Relaxed structures: NiAu4Cu5

Films of NiAu4Cu5 with (110) faces were cut to different thicknesses. Each has the bulk's composition, and bare surfaces. The in-plane lattice was held at the bulk's, and all atoms relaxed.

NiAu4Cu5 (P4/mmm), relaxed in PBEsol:
{"group": "P4/mmm", "cell": {"a": 2.79, "c": 17.365}, "sites": [["Au", "2g", 0, 0, 0.1853], ["Au", "2g", 0, 0, 0.3951], ["Cu", "1d", 0.5, 0.5, 0.5], ["Cu", "2h", 0.5, 0.5, 0.0815], ["Cu", "2h", 0.5, 0.5, 0.29], ["Ni", "1a", 0, 0, 0]]}

NiAu4Cu5 (P4/mmm), relaxed in r2SCAN+rVV10:
{"group": "P4/mmm", "cell": {"a": 2.807, "c": 17.235}, "sites": [["Au", "2g", 0, 0, 0.1846], ["Au", "2g", 0, 0, 0.3949], ["Cu", "1d", 0.5, 0.5, 0.5], ["Cu", "2h", 0.5, 0.5, 0.0807], ["Cu", "2h", 0.5, 0.5, 0.2895], ["Ni", "1a", 0, 0, 0]]}

The (110) surface of NiAu4Cu5 (P4/mmm), 4.1 Å film, relaxed in r2SCAN:
20
Lattice="17.3422 0 0 0 3.9873 0 0 0 15.0521" pbc="T T F"
Cu 1.395 0 6.497
Cu 15.947 0 6.497
Au 3.095 1.994 6.457
Au 6.801 1.994 6.485
Au 10.541 1.994 6.485
Au 14.247 1.994 6.457
Cu 4.943 0 6.706
Cu 8.671 0 6.719
Cu 12.399 0 6.706
Ni 0 1.994 6.665
Cu 4.943 1.994 8.346
Cu 8.671 1.994 8.333
Cu 12.399 1.994 8.346
Ni 0 0 8.387
Au 3.095 0 8.595
Au 6.801 0 8.567
Au 10.541 0 8.567
Au 14.247 0 8.595
Cu 1.395 1.994 8.555
Cu 15.947 1.994 8.555

The (110) surface of NiAu4Cu5 (P4/mmm), 4.1 Å film, relaxed in PBEsol:
20
Lattice="17.361 0 0 0 3.9464 0 0 0 15.0521" pbc="T T F"
Cu 1.445 0 6.529
Cu 15.916 0 6.529
Au 3.163 1.973 6.481
Au 6.837 1.973 6.496
Au 10.524 1.973 6.496
Au 14.198 1.973 6.481
Cu 4.999 0 6.693
Cu 8.681 0 6.699
Cu 12.362 0 6.693
Ni 0 1.973 6.686
Ni 0 0 8.366
Cu 4.999 1.973 8.359
Cu 8.681 1.973 8.353
Cu 12.362 1.973 8.359
Cu 1.445 1.973 8.523
Cu 15.916 1.973 8.523
Au 3.163 0 8.571
Au 6.837 0 8.556
Au 10.524 0 8.556
Au 14.198 0 8.571

The (110) surface of NiAu4Cu5 (P4/mmm), 4.1 Å film, relaxed in r2SCAN+rVV10:
20
Lattice="17.234 0 0 0 3.9704 0 0 0 15.0521" pbc="T T F"
Cu 1.4 0 6.503
Cu 15.834 0 6.503
Au 3.098 1.985 6.461
Au 6.767 1.985 6.482
Au 10.467 1.985 6.482
Au 14.136 1.985 6.461
Cu 4.93 0 6.695
Cu 8.617 0 6.708
Cu 12.304 0 6.695
Ni 0 1.985 6.669
Cu 8.617 1.985 8.344
Ni 0 0 8.383
Cu 4.93 1.985 8.357
Cu 12.304 1.985 8.357
Cu 1.4 1.985 8.549
Cu 15.834 1.985 8.549
Au 3.098 0 8.592
Au 6.767 0 8.57
Au 10.467 0 8.57
Au 14.136 0 8.592

The (110) surface of NiAu4Cu5 (P4/mmm), 6.2 Å film, relaxed in r2SCAN:
30
Lattice="17.3422 0 0 0 3.9873 0 0 0 17.1043" pbc="T T F"
Au 3.168 1.994 6.484
Au 6.833 1.994 6.539
Au 10.509 1.994 6.539
Au 14.174 1.994 6.484
Cu 1.393 0 6.599
Cu 5.011 0 6.649
Cu 12.331 0 6.649
Cu 15.949 0 6.599
Cu 8.671 0 6.684
Ni 0 1.994 6.719
Ni 0 0 8.552
Au 3.221 0 8.552
Au 6.825 0 8.552
Au 10.517 0 8.552
Au 14.121 0 8.552
Cu 1.484 1.994 8.552
Cu 4.994 1.994 8.552
Cu 8.671 1.994 8.552
Cu 12.348 1.994 8.552
Cu 15.859 1.994 8.552
Cu 8.671 0 10.42
Ni 0 1.994 10.385
Cu 1.393 0 10.505
Cu 5.011 0 10.455
Cu 12.331 0 10.455
Cu 15.949 0 10.505
Au 3.168 1.994 10.62
Au 6.833 1.994 10.566
Au 10.509 1.994 10.566
Au 14.174 1.994 10.62

The (110) surface of NiAu4Cu5 (P4/mmm), 6.2 Å film, relaxed in PBEsol:
30
Lattice="17.361 0 0 0 3.9464 0 0 0 17.1043" pbc="T T F"
Au 3.202 1.973 6.519
Au 14.159 1.973 6.519
Cu 1.417 0 6.624
Cu 15.944 0 6.624
Au 6.853 1.973 6.564
Au 10.508 1.973 6.564
Cu 5.036 0 6.661
Cu 8.681 0 6.686
Cu 12.325 0 6.661
Ni 0 1.973 6.741
Ni 0 0 8.552
Au 3.244 0 8.552
Au 6.846 0 8.552
Au 10.515 0 8.552
Au 14.117 0 8.552
Cu 1.504 1.973 8.552
Cu 5.021 1.973 8.552
Cu 8.681 1.973 8.552
Cu 12.34 1.973 8.552
Cu 15.857 1.973 8.552
Cu 5.036 0 10.444
Cu 8.681 0 10.419
Cu 12.325 0 10.444
Ni 0 1.973 10.363
Cu 1.417 0 10.48
Cu 15.944 0 10.48
Au 6.853 1.973 10.54
Au 10.508 1.973 10.54
Au 3.202 1.973 10.586
Au 14.159 1.973 10.586

The (110) surface of NiAu4Cu5 (P4/mmm), 6.2 Å film, relaxed in r2SCAN+rVV10:
30
Lattice="17.234 0 0 0 3.9704 0 0 0 17.1043" pbc="T T F"
Au 3.153 1.985 6.492
Au 6.793 1.985 6.544
Au 10.441 1.985 6.544
Au 14.081 1.985 6.492
Cu 1.387 0 6.598
Cu 4.983 0 6.645
Cu 12.251 0 6.645
Cu 15.847 0 6.598
Cu 8.617 0 6.676
Ni 0 1.985 6.717
Ni 0 0 8.552
Au 3.202 0 8.552
Au 6.786 0 8.552
Au 10.448 0 8.552
Au 14.032 0 8.552
Cu 1.474 1.985 8.552
Cu 4.967 1.985 8.552
Cu 8.617 1.985 8.552
Cu 12.267 1.985 8.552
Cu 15.76 1.985 8.552
Cu 8.617 0 10.429
Ni 0 1.985 10.388
Cu 1.387 0 10.506
Cu 4.983 0 10.459
Cu 12.251 0 10.459
Cu 15.847 0 10.506
Au 3.153 1.985 10.612
Au 6.793 1.985 10.56
Au 10.441 1.985 10.56
Au 14.081 1.985 10.612

The (110) surface of NiAu4Cu5 (P4/mmm), 8.2 Å film, relaxed in r2SCAN:
40
Lattice="17.3422 0 0 0 3.9873 0 0 0 19.1564" pbc="T T F"
Au 3.169 1.994 6.532
Au 6.897 1.994 6.527
Au 10.445 1.994 6.527
Au 14.174 1.994 6.532
Cu 5.065 0 6.627
Cu 8.671 0 6.641
Cu 12.277 0 6.627
Cu 1.399 0 6.699
Cu 15.943 0 6.699
Ni 0 1.994 6.824
Cu 5.072 1.994 8.482
Cu 12.271 1.994 8.482
Ni 0 0 8.638
Au 3.309 0 8.565
Au 6.854 0 8.578
Au 10.488 0 8.578
Au 14.033 0 8.565
Cu 1.508 1.994 8.631
Cu 8.671 1.994 8.558
Cu 15.834 1.994 8.631
Cu 1.508 0 10.526
Cu 15.834 0 10.526
Ni 0 1.994 10.519
Cu 8.671 0 10.598
Au 3.309 1.994 10.591
Au 6.854 1.994 10.579
Au 10.488 1.994 10.579
Au 14.033 1.994 10.591
Cu 5.072 0 10.675
Cu 12.271 0 10.675
Ni 0 0 12.333
Cu 1.399 1.994 12.458
Cu 5.065 1.994 12.53
Cu 8.671 1.994 12.516
Cu 12.277 1.994 12.53
Cu 15.943 1.994 12.458
Au 3.169 0 12.625
Au 6.897 0 12.629
Au 10.445 0 12.629
Au 14.174 0 12.625

The (110) surface of NiAu4Cu5 (P4/mmm), 8.2 Å film, relaxed in PBEsol:
40
Lattice="17.361 0 0 0 3.9464 0 0 0 19.1564" pbc="T T F"
Au 3.196 1.973 6.565
Au 6.897 1.973 6.573
Au 10.464 1.973 6.573
Au 14.165 1.973 6.565
Cu 1.418 0 6.719
Cu 5.072 0 6.66
Cu 8.681 0 6.677
Cu 12.289 0 6.66
Cu 15.943 0 6.719
Ni 0 1.973 6.842
Cu 5.077 1.973 8.515
Cu 12.284 1.973 8.515
Ni 0 0 8.638
Au 3.309 0 8.575
Au 6.865 0 8.586
Au 10.496 0 8.586
Au 14.052 0 8.575
Cu 1.516 1.973 8.635
Cu 8.681 1.973 8.57
Cu 15.845 1.973 8.635
Cu 1.516 0 10.521
Cu 15.845 0 10.521
Ni 0 1.973 10.518
Cu 5.077 0 10.642
Cu 8.681 0 10.587
Cu 12.284 0 10.642
Au 3.309 1.973 10.581
Au 6.865 1.973 10.57
Au 10.496 1.973 10.57
Au 14.052 1.973 10.581
Ni 0 0 12.314
Cu 1.418 1.973 12.437
Cu 15.943 1.973 12.437
Cu 5.072 1.973 12.497
Cu 8.681 1.973 12.479
Cu 12.289 1.973 12.497
Au 3.196 0 12.591
Au 6.897 0 12.583
Au 10.464 0 12.583
Au 14.165 0 12.591

The (110) surface of NiAu4Cu5 (P4/mmm), 8.2 Å film, relaxed in r2SCAN+rVV10:
40
Lattice="17.234 0 0 0 3.9704 0 0 0 19.1564" pbc="T T F"
Au 3.154 1.985 6.539
Au 6.848 1.985 6.537
Au 10.386 1.985 6.537
Au 14.08 1.985 6.539
Cu 5.031 0 6.629
Cu 8.617 0 6.644
Cu 12.203 0 6.629
Cu 1.393 0 6.695
Cu 15.841 0 6.695
Ni 0 1.985 6.818
Cu 5.038 1.985 8.495
Cu 12.196 1.985 8.495
Ni 0 0 8.634
Au 3.283 0 8.569
Au 6.811 0 8.581
Au 10.423 0 8.581
Au 13.951 0 8.569
Cu 1.494 1.985 8.631
Cu 8.617 1.985 8.56
Cu 15.74 1.985 8.631
Cu 1.494 0 10.526
Cu 15.74 0 10.526
Ni 0 1.985 10.522
Cu 8.617 0 10.596
Au 3.283 1.985 10.587
Au 6.811 1.985 10.576
Au 10.423 1.985 10.576
Au 13.951 1.985 10.587
Cu 5.038 0 10.661
Cu 12.196 0 10.661
Ni 0 0 12.338
Cu 1.393 1.985 12.462
Cu 5.031 1.985 12.528
Cu 8.617 1.985 12.512
Cu 12.203 1.985 12.528
Cu 15.841 1.985 12.462
Au 3.154 0 12.617
Au 6.848 0 12.619
Au 10.386 0 12.619
Au 14.08 0 12.617
